Relaxed structures: CoPd4Zn

Hydrostatic pressure was applied to CoPd4Zn. The atoms and the lattice relaxed at each pressure.

CoPd4Zn (P4/mmm), spin-polarized, relaxed in LDA (our DFT code):
{"group": "P4/mmm", "cell": {"a": 2.729, "c": 10.669}, "sites": [["Co", "1a", 0, 0, 0], ["Pd", "2g", 0, 0, 0.341], ["Pd", "2h", 0.5, 0.5, 0.1559], ["Zn", "1d", 0.5, 0.5, 0.5]]}

CoPd4Zn (P4/mmm), at 3 GPa, spin-polarized, relaxed in PBEsol (VASP):
{"group": "P4/mmm", "cell": {"a": 2.741, "c": 10.738}, "sites": [["Co", "1a", 0, 0, 0], ["Pd", "2g", 0, 0, 0.3403], ["Pd", "2h", 0.5, 0.5, 0.1559], ["Zn", "1d", 0.5, 0.5, 0.5]]}

CoPd4Zn (P4/mmm), at 3 GPa, spin-polarized, relaxed in LDA (our DFT code):
{"group": "P4/mmm", "cell": {"a": 2.716, "c": 10.625}, "sites": [["Co", "1a", 0, 0, 0], ["Pd", "2g", 0, 0, 0.3409], ["Pd", "2h", 0.5, 0.5, 0.156], ["Zn", "1d", 0.5, 0.5, 0.5]]}

CoPd4Zn (P4/mmm), at 6 GPa, spin-polarized, relaxed in PBEsol (VASP):
{"group": "P4/mmm", "cell": {"a": 2.728, "c": 10.694}, "sites": [["Co", "1a", 0, 0, 0], ["Pd", "2g", 0, 0, 0.3403], ["Pd", "2h", 0.5, 0.5, 0.1561], ["Zn", "1d", 0.5, 0.5, 0.5]]}

CoPd4Zn (P4/mmm), at 6 GPa, spin-polarized, relaxed in LDA (our DFT code):
{"group": "P4/mmm", "cell": {"a": 2.704, "c": 10.583}, "sites": [["Co", "1a", 0, 0, 0], ["Pd", "2g", 0, 0, 0.341], ["Pd", "2h", 0.5, 0.5, 0.1562], ["Zn", "1d", 0.5, 0.5, 0.5]]}

CoPd4Zn (P4/mmm), at 12 GPa, spin-polarized, relaxed in PBEsol (VASP):
{"group": "P4/mmm", "cell": {"a": 2.704, "c": 10.612}, "sites": [["Co", "1a", 0, 0, 0], ["Pd", "2g", 0, 0, 0.3403], ["Pd", "2h", 0.5, 0.5, 0.1563], ["Zn", "1d", 0.5, 0.5, 0.5]]}

CoPd4Zn (P4/mmm), at 12 GPa, spin-polarized, relaxed in LDA (our DFT code):
{"group": "P4/mmm", "cell": {"a": 2.683, "c": 10.506}, "sites": [["Co", "1a", 0, 0, 0], ["Pd", "2g", 0, 0, 0.341], ["Pd", "2h", 0.5, 0.5, 0.1564], ["Zn", "1d", 0.5, 0.5, 0.5]]}

CoPd4Zn (P4/mmm), at 12 GPa, spin-polarized, relaxed in r2SCAN (our DFT code) (doubtful: the cells may be in different spin or electronic states, so their differences needn't come from the stated change):
{"group": "P4/mmm", "cell": {"a": 2.731, "c": 10.624}, "sites": [["Co", "1a", 0, 0, 0], ["Pd", "2g", 0, 0, 0.3428], ["Pd", "2h", 0.5, 0.5, 0.1574], ["Zn", "1d", 0.5, 0.5, 0.5]]}
